Crystal record: Cr3Fe3Sn2 (Amm2)

The starting structure is that of Mn3Sn (P6_3/mmc), with Mn replaced by equal parts of Cr and Fe in one ordered arrangement.

VASP relaxed the cell in PBEsol, with PBE PAW potentials (Cr_pv, Fe, Sn_d), a 500 eV cutoff, Gaussian smearing of 0.1 eV. A copy was also relaxed with the machine-learned potential SevenNet-l3i5.

Computing times, on virtual CPUs of a shared server
Method | k-points | One run
PBEsol (VASP) | 8×8×8 | 2.6 min on 8 CPUs
r2SCAN+rVV10 (VASP) | 8×8×8 | 4.8 min on 12 CPUs
SevenNet-l3i5 | n/a | under 1 s on 1 CPU
One run is the wall time to compute the 8-atom cell from scratch, at fixed geometry with those k-points, plus any analysis of its bands, orbitals and charges, which differs between methods.

The density of states is a broadened average over interpolated bands, and can be 20% or more from the value at the Fermi level itself. The spins were started parallel, and another order may lie lower.

Orthorhombic, Amm2 (No. 38), with a = 4.232 Å, b = 5.374 Å, c = 9.487 Å
Cr 2a (0, 0, 0.151), 4e (1/2, 0.202, 0.076)
Fe 4d (0, 0.276, 0.424), 2b (1/2, 0, 0.844)
Sn 2b (1/2, 0, 0.341), 2a (0, 0, 0.665)

Property | PBEsol | SevenNet-l3i5
Formation energy (eV/atom) | 0.158 | 0.129
Spin moment per atom (μB) | 0.87 | n/a
Volume per atom (Å³) | 13.48 | 13.73
Bulk modulus (GPa) | n/a | 170
Density of states at E_F (states/eV per atom) | 0.85 | n/a

It has no band gap in PBEsol, and the states at the Fermi level are mainly Cr d and Fe d.

At 0 K, SevenNet-l3i5 finds no imaginary vibration in a supercell of 64 atoms. In PBEsol it is unstable against its elements.